Relaxed structures: GaAl3N3As

In GaAl3N3As, a fraction x of the N atoms was replaced by P. Every composition used one cell of 8 atoms with 3 of these sites, and the atoms and the lattice relaxed.

GaAl3N3As (Pm), relaxed in LDA (VASP):
{"group": "Pm", "cell": {"a": 5.35, "b": 3.285, "c": 5.87, "beta": 90.84}, "sites": [["Al", "1a", 0.482, 0, 0.3312], ["Al", "1a", 0.9708, 0, 0.616], ["Al", "1b", 0.9738, 0.5, 0.2133], ["As", "1b", 0.1304, 0.5, 0.8479], ["Ga", "1b", 0.5661, 0.5, 0.8296], ["N", "1a", 0.1152, 0, 0.3312], ["N", "1a", 0.6248, 0, 0.6394], ["N", "1b", 0.617, 0.5, 0.1914]]}

GaAl3N3As (Pm), relaxed in r2SCAN+D3(BJ) (our DFT code):
{"group": "Pm", "cell": {"a": 5.348, "b": 3.31, "c": 5.87, "beta": 90.72}, "sites": [["Al", "1a", 0.4828, 0, 0.3317], ["Al", "1a", 0.9725, 0, 0.6178], ["Al", "1b", 0.9754, 0.5, 0.2123], ["As", "1b", 0.1278, 0.5, 0.8459], ["Ga", "1b", 0.5634, 0.5, 0.8296], ["N", "1a", 0.1148, 0, 0.3315], ["N", "1a", 0.6258, 0, 0.6395], ["N", "1b", 0.6176, 0.5, 0.1918]]}

GaAl3N3As (Pm), relaxed in rMS-RPBEl (VASP):
{"group": "Pm", "cell": {"a": 5.403, "b": 3.335, "c": 5.969, "beta": 90.72}, "sites": [["Al", "1a", 0.4836, 0, 0.3319], ["Al", "1a", 0.9715, 0, 0.6155], ["Al", "1b", 0.9746, 0.5, 0.213], ["As", "1b", 0.1275, 0.5, 0.8468], ["Ga", "1b", 0.5639, 0.5, 0.8293], ["N", "1a", 0.1158, 0, 0.3315], ["N", "1a", 0.6255, 0, 0.6381], ["N", "1b", 0.6177, 0.5, 0.1939]]}

GaAl3PN2As (Pm), relaxed in r2SCAN (our DFT code):
{"group": "Pm", "cell": {"a": 5.706, "b": 3.527, "c": 6.105, "beta": 90.29}, "sites": [["Al", "1a", 0.4594, 0, 0.3698], ["Al", "1a", 0.9562, 0, 0.6209], ["Al", "1b", 0.037, 0.5, 0.2182], ["As", "1b", 0.1191, 0.5, 0.8307], ["Ga", "1b", 0.5375, 0.5, 0.7954], ["N", "1a", 0.1227, 0, 0.3495], ["N", "1a", 0.625, 0, 0.6406], ["P", "1b", 0.6232, 0.5, 0.1747]]}

GaAl3PN2As (Pm), relaxed in PBEsol (our DFT code):
{"group": "Pm", "cell": {"a": 5.705, "b": 3.523, "c": 6.099, "beta": 90.37}, "sites": [["Al", "1a", 0.4585, 0, 0.3699], ["Al", "1a", 0.955, 0, 0.6198], ["Al", "1b", 0.038, 0.5, 0.2198], ["As", "1b", 0.1197, 0.5, 0.8314], ["Ga", "1b", 0.5393, 0.5, 0.7944], ["N", "1a", 0.1223, 0, 0.3489], ["N", "1a", 0.624, 0, 0.6414], ["P", "1b", 0.6233, 0.5, 0.1744]]}

GaAl3PN2As (Pm), relaxed in LDA (VASP):
{"group": "Pm", "cell": {"a": 5.674, "b": 3.498, "c": 6.061, "beta": 90.35}, "sites": [["Al", "1a", 0.4583, 0, 0.3695], ["Al", "1a", 0.9548, 0, 0.6204], ["Al", "1b", 0.038, 0.5, 0.2202], ["As", "1b", 0.1204, 0.5, 0.8319], ["Ga", "1b", 0.5389, 0.5, 0.7939], ["N", "1a", 0.1223, 0, 0.3496], ["N", "1a", 0.6238, 0, 0.6412], ["P", "1b", 0.6235, 0.5, 0.1733]]}

GaAl3PN2As (Pm), relaxed in r2SCAN+D3(BJ) (our DFT code):
{"group": "Pm", "cell": {"a": 5.686, "b": 3.512, "c": 6.08, "beta": 90.3}, "sites": [["Al", "1a", 0.4591, 0, 0.3697], ["Al", "1a", 0.956, 0, 0.6209], ["Al", "1b", 0.0372, 0.5, 0.2183], ["As", "1b", 0.1192, 0.5, 0.8308], ["Ga", "1b", 0.5378, 0.5, 0.7955], ["N", "1a", 0.1225, 0, 0.3492], ["N", "1a", 0.6247, 0, 0.641], ["P", "1b", 0.6234, 0.5, 0.1746]]}

GaAl3PN2As (Pm), relaxed in rMS-RPBEl (VASP):
{"group": "Pm", "cell": {"a": 5.742, "b": 3.567, "c": 6.133, "beta": 90.29}, "sites": [["Al", "1a", 0.4581, 0, 0.3708], ["Al", "1a", 0.9555, 0, 0.6189], ["Al", "1b", 0.037, 0.5, 0.2179], ["As", "1b", 0.1195, 0.5, 0.8286], ["Ga", "1b", 0.5402, 0.5, 0.7977], ["N", "1a", 0.1222, 0, 0.3472], ["N", "1a", 0.6249, 0, 0.6413], ["P", "1b", 0.6225, 0.5, 0.1776]]}

GaAl3PN2As (Pm), relaxed in HSE06 (our DFT code):
{"group": "Pm", "cell": {"a": 5.701, "b": 3.525, "c": 6.1, "beta": 90.37}, "sites": [["Al", "1a", 0.4588, 0, 0.3705], ["Al", "1a", 0.9555, 0, 0.6198], ["Al", "1b", 0.0375, 0.5, 0.2187], ["As", "1b", 0.119, 0.5, 0.8304], ["Ga", "1b", 0.539, 0.5, 0.7948], ["N", "1a", 0.1226, 0, 0.3492], ["N", "1a", 0.6247, 0, 0.6411], ["P", "1b", 0.623, 0.5, 0.1755]]}

GaAl3P2NAs (Pm), relaxed in r2SCAN (our DFT code):
{"group": "Pm", "cell": {"a": 6.074, "b": 3.683, "c": 6.472, "beta": 90.36}, "sites": [["Al", "1a", 0.0102, 0, 0.344], ["Al", "1a", 0.5172, 0, 0.7047], ["Al", "1b", 0.9366, 0.5, 0.8242], ["As", "1b", 0.1274, 0.5, 0.1485], ["Ga", "1b", 0.5225, 0.5, 0.1307], ["N", "1b", 0.6204, 0.5, 0.8257], ["P", "1a", 0.1198, 0, 0.6839], ["P", "1a", 0.6259, 0, 0.3382]]}

GaAl3P2NAs (Pm), relaxed in PBEsol (our DFT code):
{"group": "Pm", "cell": {"a": 6.064, "b": 3.675, "c": 6.464, "beta": 90.43}, "sites": [["Al", "1a", 0.0109, 0, 0.3451], ["Al", "1a", 0.518, 0, 0.7061], ["Al", "1b", 0.9348, 0.5, 0.823], ["As", "1b", 0.128, 0.5, 0.147], ["Ga", "1b", 0.5239, 0.5, 0.1297], ["N", "1b", 0.6184, 0.5, 0.8249], ["P", "1a", 0.1206, 0, 0.6855], ["P", "1a", 0.6252, 0, 0.3388]]}

GaAl3P2NAs (Pm), relaxed in r2SCAN+D3(BJ) (our DFT code):
{"group": "Pm", "cell": {"a": 6.05, "b": 3.666, "c": 6.444, "beta": 90.38}, "sites": [["Al", "1a", 0.0102, 0, 0.3442], ["Al", "1a", 0.5174, 0, 0.7049], ["Al", "1b", 0.9363, 0.5, 0.8239], ["As", "1b", 0.1275, 0.5, 0.1482], ["Ga", "1b", 0.5226, 0.5, 0.1306], ["N", "1b", 0.62, 0.5, 0.8253], ["P", "1a", 0.1205, 0, 0.6842], ["P", "1a", 0.6256, 0, 0.3386]]}

GaAl3P2NAs (Pm), relaxed in HSE06 (our DFT code):
{"group": "Pm", "cell": {"a": 6.069, "b": 3.682, "c": 6.471, "beta": 90.41}, "sites": [["Al", "1a", 0.0105, 0, 0.3443], ["Al", "1a", 0.5175, 0, 0.7048], ["Al", "1b", 0.9356, 0.5, 0.8237], ["As", "1b", 0.1272, 0.5, 0.1481], ["Ga", "1b", 0.5235, 0.5, 0.13], ["N", "1b", 0.6199, 0.5, 0.8258], ["P", "1a", 0.1198, 0, 0.6844], ["P", "1a", 0.6259, 0, 0.3389]]}

GaAl3P3As (Pm), relaxed in r2SCAN (our DFT code):
{"group": "Pm", "cell": {"a": 6.412, "b": 3.896, "c": 6.746, "beta": 90.02}, "sites": [["Al", "1a", 0.4949, 0, 0.667], ["Al", "1a", 0.9942, 0, 0.3401], ["Al", "1b", 0.9937, 0.5, 0.8265], ["As", "1b", 0.1236, 0.5, 0.1656], ["Ga", "1b", 0.5057, 0.5, 0.1665], ["P", "1a", 0.1226, 0, 0.6677], ["P", "1a", 0.6235, 0, 0.3355], ["P", "1b", 0.6219, 0.5, 0.8311]]}

GaAl3P3As (Pm), relaxed in PBEsol (our DFT code):
{"group": "Pm", "cell": {"a": 6.399, "b": 3.89, "c": 6.736, "beta": 90.02}, "sites": [["Al", "1a", 0.4949, 0, 0.667], ["Al", "1a", 0.9941, 0, 0.3404], ["Al", "1b", 0.9934, 0.5, 0.8262], ["As", "1b", 0.1241, 0.5, 0.1654], ["Ga", "1b", 0.5063, 0.5, 0.1665], ["P", "1a", 0.1226, 0, 0.6679], ["P", "1a", 0.6231, 0, 0.3353], ["P", "1b", 0.6215, 0.5, 0.8314]]}

GaAl3P3As (Pm), relaxed in LDA (VASP):
{"group": "Pm", "cell": {"a": 6.365, "b": 3.866, "c": 6.697, "beta": 90.02}, "sites": [["Al", "1a", 0.4947, 0, 0.6669], ["Al", "1a", 0.994, 0, 0.3403], ["Al", "1b", 0.9934, 0.5, 0.8264], ["As", "1b", 0.1249, 0.5, 0.1655], ["Ga", "1b", 0.5063, 0.5, 0.1664], ["P", "1a", 0.1225, 0, 0.6679], ["P", "1a", 0.6228, 0, 0.3347], ["P", "1b", 0.6214, 0.5, 0.8319]]}

GaAl3P3As (Pm), relaxed in r2SCAN+D3(BJ) (our DFT code):
{"group": "Pm", "cell": {"a": 6.385, "b": 3.878, "c": 6.717, "beta": 90.02}, "sites": [["Al", "1a", 0.4949, 0, 0.667], ["Al", "1a", 0.9941, 0, 0.3401], ["Al", "1b", 0.9937, 0.5, 0.8265], ["As", "1b", 0.1237, 0.5, 0.1656], ["Ga", "1b", 0.5057, 0.5, 0.1665], ["P", "1a", 0.1227, 0, 0.6677], ["P", "1a", 0.6234, 0, 0.3355], ["P", "1b", 0.6219, 0.5, 0.8312]]}

GaAl3P3As (Pm), relaxed in rMS-RPBEl (VASP):
{"group": "Pm", "cell": {"a": 6.447, "b": 3.926, "c": 6.799, "beta": 90.06}, "sites": [["Al", "1a", 0.4939, 0, 0.3325], ["Al", "1a", 0.9944, 0, 0.66], ["Al", "1b", 0.9931, 0.5, 0.1743], ["As", "1b", 0.1242, 0.5, 0.835], ["Ga", "1b", 0.5082, 0.5, 0.8328], ["P", "1a", 0.1215, 0, 0.3327], ["P", "1a", 0.6237, 0, 0.6633], ["P", "1b", 0.6211, 0.5, 0.1693]]}
